Trigonal H2TaNbO6 from first principles

This crystal was modelled from Li2TaNbO6 (R-3; itself made from LiNbO3 by substitution) by replacing Li by H.

How was it computed?
We optimised the atoms and lattice with plane-wave PBE in Quantum ESPRESSO, keeping the symmetry. We then ran the hybrid HSE06@PBE (GPAW) and mBJ (VASP) on the result. For comparison we relaxed it with the machine-learned potential MACE-MPA-0.

Computing times, on virtual CPUs of a shared server
Method | k-points | One run
PBE (Quantum ESPRESSO) | 6×6×6 | 4.7 min on 2 CPUs
mBJ (VASP) | 6×6×6 | not given
HSE06@PBE (GPAW) | 4×4×4 | not given
MACE-MPA-0 | n/a | under 1 s on 1 CPU
One run is the wall time to compute the 10-atom cell from scratch, at fixed geometry with those k-points, plus any analysis of its bands, orbitals and charges, which differs between methods.

A machine-learned potential finds that this structure, once disturbed, distorts and gains at least 254 meV per atom.

Where are the atoms?
data_H2TaNbO6
_symmetry_space_group_name_H-M 'R-3'
_symmetry_Int_Tables_number 148
_cell_length_a 4.674
_cell_length_b 4.674
_cell_length_c 14.4
_cell_angle_alpha 90
_cell_angle_beta 90
_cell_angle_gamma 120
loop_
_atom_site_label
_atom_site_fract_x
_atom_site_fract_y
_atom_site_fract_z
H1 0 0 0.25
O1 0.0001 0.3141 0.2499
Nb1 0 0 0
Ta1 0 0 0.5

Ta has 6 O at 2.00 Å; Nb has 6 O at 2.01 Å; H has 3 O at 1.47 Å.

What is known of its stability?
At 0 K, MACE-MPA-0 finds it unstable, with imaginary vibration at the zone centre (down to 1338i cm⁻¹).

What does the calculation predict?
Property | Method and value
Band gap (eV) | PBE gives 2.13, HSE06@PBE gives 3.94, mBJ gives 3.00
Formation energy (eV/atom) | PBE gives −1.911, MACE-MPA-0 gives −2.089
Volume per atom (Å³) | PBE gives 9.08, MACE-MPA-0 gives 9.29
Harmonic-mean electron mass (m_e) | PBE gives 0.567, mBJ gives 0.758
Harmonic-mean hole mass (m_e) | PBE gives 0.78, mBJ gives 0.97

In PBE the gap is indirect; the valence edge is mainly O p; the conduction edge is mainly Nb d and Ta d.